Relaxed structures: ScTaO4

A uniaxial stress strained ScTaO4 along [010]. Positive strain is tensile. The atoms and the rest of the lattice relaxed, so that the only stress is the imposed one.

ScTaO4 (P2/c), -2.4% uniaxial strain along [010], relaxed in HSE06 (VASP):
{"group": "P2/c", "cell": {"a": 4.861, "b": 5.562, "c": 5.129, "beta": 91.8}, "sites": [["O", "4g", 0.2348, 0.1137, 0.5941], ["O", "4g", 0.2845, 0.3938, 0.0619], ["Sc", "2e", 0, 0.1797, 0.25], ["Ta", "2f", 0.5, 0.321, 0.75]]}

ScTaO4 (P2/c), -2.4% uniaxial strain along [010], relaxed in PBEsol (VASP):
{"group": "P2/c", "cell": {"a": 4.862, "b": 5.543, "c": 5.114, "beta": 91.8}, "sites": [["O", "4g", 0.2342, 0.1107, 0.5922], ["O", "4g", 0.2829, 0.3947, 0.0616], ["Sc", "2e", 0, 0.1817, 0.25], ["Ta", "2f", 0.5, 0.3191, 0.75]]}

ScTaO4 (P2/c), -2.4% uniaxial strain along [010], relaxed in r2SCAN (VASP):
{"group": "P2/c", "cell": {"a": 4.873, "b": 5.565, "c": 5.137, "beta": 91.8}, "sites": [["O", "4g", 0.2352, 0.1117, 0.593], ["O", "4g", 0.2832, 0.3947, 0.0608], ["Sc", "2e", 0, 0.1815, 0.25], ["Ta", "2f", 0.5, 0.3193, 0.75]]}

ScTaO4 (P2/c), -1.2% uniaxial strain along [010], relaxed in HSE06 (VASP):
{"group": "P2/c", "cell": {"a": 4.833, "b": 5.631, "c": 5.123, "beta": 91.63}, "sites": [["O", "4g", 0.2351, 0.1157, 0.595], ["O", "4g", 0.2842, 0.3932, 0.0636], ["Sc", "2e", 0, 0.1774, 0.25], ["Ta", "2f", 0.5, 0.3227, 0.75]]}

ScTaO4 (P2/c), -1.2% uniaxial strain along [010], relaxed in PBEsol (VASP):
{"group": "P2/c", "cell": {"a": 4.833, "b": 5.611, "c": 5.11, "beta": 91.61}, "sites": [["O", "4g", 0.2345, 0.1129, 0.5932], ["O", "4g", 0.2826, 0.3939, 0.0636], ["Sc", "2e", 0, 0.179, 0.25], ["Ta", "2f", 0.5, 0.3211, 0.75]]}

ScTaO4 (P2/c), -1.2% uniaxial strain along [010], relaxed in r2SCAN (VASP):
{"group": "P2/c", "cell": {"a": 4.845, "b": 5.634, "c": 5.132, "beta": 91.61}, "sites": [["O", "4g", 0.2355, 0.1139, 0.5939], ["O", "4g", 0.283, 0.3939, 0.0629], ["Sc", "2e", 0, 0.1788, 0.25], ["Ta", "2f", 0.5, 0.3212, 0.75]]}

ScTaO4 (P2/c), +1.2% uniaxial strain along [010], relaxed in HSE06 (VASP):
{"group": "P2/c", "cell": {"a": 4.778, "b": 5.767, "c": 5.108, "beta": 91.32}, "sites": [["O", "4g", 0.2359, 0.1191, 0.5963], ["O", "4g", 0.2832, 0.3926, 0.0666], ["Sc", "2e", 0, 0.174, 0.25], ["Ta", "2f", 0.5, 0.3254, 0.75]]}

ScTaO4 (P2/c), +1.2% uniaxial strain along [010], relaxed in PBEsol (VASP):
{"group": "P2/c", "cell": {"a": 4.775, "b": 5.747, "c": 5.097, "beta": 91.27}, "sites": [["O", "4g", 0.2352, 0.1167, 0.5949], ["O", "4g", 0.2816, 0.393, 0.0672], ["Sc", "2e", 0, 0.1747, 0.25], ["Ta", "2f", 0.5, 0.3243, 0.75]]}

ScTaO4 (P2/c), +1.2% uniaxial strain along [010], relaxed in r2SCAN (VASP):
{"group": "P2/c", "cell": {"a": 4.788, "b": 5.77, "c": 5.118, "beta": 91.27}, "sites": [["O", "4g", 0.2362, 0.1176, 0.5954], ["O", "4g", 0.282, 0.393, 0.0662], ["Sc", "2e", 0, 0.1748, 0.25], ["Ta", "2f", 0.5, 0.3242, 0.75]]}

ScTaO4 (P2/c), +2.4% uniaxial strain along [010], relaxed in HSE06 (VASP):
{"group": "P2/c", "cell": {"a": 4.752, "b": 5.836, "c": 5.1, "beta": 91.19}, "sites": [["O", "4g", 0.2363, 0.1208, 0.5968], ["O", "4g", 0.2825, 0.3925, 0.0679], ["Sc", "2e", 0, 0.1726, 0.25], ["Ta", "2f", 0.5, 0.3266, 0.75]]}

ScTaO4 (P2/c), +2.4% uniaxial strain along [010], relaxed in PBEsol (VASP):
{"group": "P2/c", "cell": {"a": 4.747, "b": 5.815, "c": 5.089, "beta": 91.11}, "sites": [["O", "4g", 0.2356, 0.1184, 0.5955], ["O", "4g", 0.281, 0.3928, 0.0686], ["Sc", "2e", 0, 0.173, 0.25], ["Ta", "2f", 0.5, 0.3257, 0.75]]}

ScTaO4 (P2/c), +2.4% uniaxial strain along [010], relaxed in r2SCAN (VASP):
{"group": "P2/c", "cell": {"a": 4.761, "b": 5.839, "c": 5.11, "beta": 91.11}, "sites": [["O", "4g", 0.2366, 0.1193, 0.596], ["O", "4g", 0.2814, 0.3927, 0.0677], ["Sc", "2e", 0, 0.1731, 0.25], ["Ta", "2f", 0.5, 0.3255, 0.75]]}

ScTaO4 (P2/c), +2.4% uniaxial strain along [010], other dimensions held, relaxed in HSE06 (VASP):
{"group": "P2/c", "cell": {"a": 4.802, "b": 5.836, "c": 5.113, "beta": 91.51}, "sites": [["O", "4g", 0.2357, 0.1215, 0.5974], ["O", "4g", 0.2845, 0.3916, 0.0672], ["Sc", "2e", 0, 0.1737, 0.25], ["Ta", "2f", 0.5, 0.3265, 0.75]]}

ScTaO4 (P2/c), +2.4% uniaxial strain along [010], other dimensions held, relaxed in PBEsol (VASP):
{"group": "P2/c", "cell": {"a": 4.804, "b": 5.815, "c": 5.104, "beta": 91.44}, "sites": [["O", "4g", 0.2348, 0.1194, 0.5963], ["O", "4g", 0.2833, 0.3917, 0.0681], ["Sc", "2e", 0, 0.1741, 0.25], ["Ta", "2f", 0.5, 0.3256, 0.75]]}

ScTaO4 (P2/c), +2.4% uniaxial strain along [010], other dimensions held, relaxed in r2SCAN (VASP):
{"group": "P2/c", "cell": {"a": 4.814, "b": 5.839, "c": 5.126, "beta": 91.44}, "sites": [["O", "4g", 0.236, 0.1201, 0.5967], ["O", "4g", 0.2835, 0.3918, 0.0669], ["Sc", "2e", 0, 0.1742, 0.25], ["Ta", "2f", 0.5, 0.3254, 0.75]]}
